CuSnAl4O8 (C2/m)

This crystal was derived from MgSnAl4O8 (C2/m; itself made from MgAl2O4 by substitution) by replacing Mg by Cu.

Method
VASP relaxed the cell in PBEsol, with PBE PAW potentials (O, Al, Cu, Sn_d), a 520 eV cutoff, Gaussian smearing of 0.1 eV. A copy was also relaxed with the machine-learned potential SevenNet-l3i5.

Computing times, on virtual CPUs of a shared server
Method | k-points | One run
PBEsol (VASP) | 6×6×7 | 4.9 min on 2 CPUs
SevenNet-l3i5 | n/a | 1.1 s on 1 CPU
One run is the wall time to compute the 14-atom cell from scratch, at fixed geometry with those k-points, plus any analysis of its bands, orbitals and charges, which differs between methods.

A machine-learned potential finds that this structure, once disturbed, distorts and gains at least 94 meV per atom. The density of states is a broadened average over interpolated bands, and can be 20% or more from the value at the Fermi level itself.

Structure
The crystal is monoclinic (C2/m). Its primitive cell in fractional coordinates:
a, b, c = 5.978, 5.978, 5.626 Å; α, β, γ = 119.55°, 119.55°, 60.53°
O 0.7453 0.2022 0.7237
O 0.2022 0.7453 0.7237
O 0.2412 0.2412 0.7323
O 0.2401 0.2401 0.257
O 0.7599 0.7599 0.743
O 0.7978 0.2547 0.2763
O 0.7588 0.7588 0.2677
O 0.2547 0.7978 0.2763
Cu 0.5 0.5 0
Al 0.1101 0.1101 0.8543
Al 0.5 0 0.5
Al 0 0.5 0.5
Al 0.8899 0.8899 0.1457
Sn 0.5 0.5 0.5

Stability
At 0 K, SevenNet-l3i5 finds almost no stiffness against one strain.

Properties
Property | PBEsol | SevenNet-l3i5
Formation energy (eV/atom) | −2.262 | −2.159
Volume per atom (Å³) | 10.27 | 10.56
Density of states within 0.4 eV of E_F (states/eV per atom) | 0.18 | n/a

It has no band gap in PBEsol, and the states at the Fermi level are mainly O p and Sn s.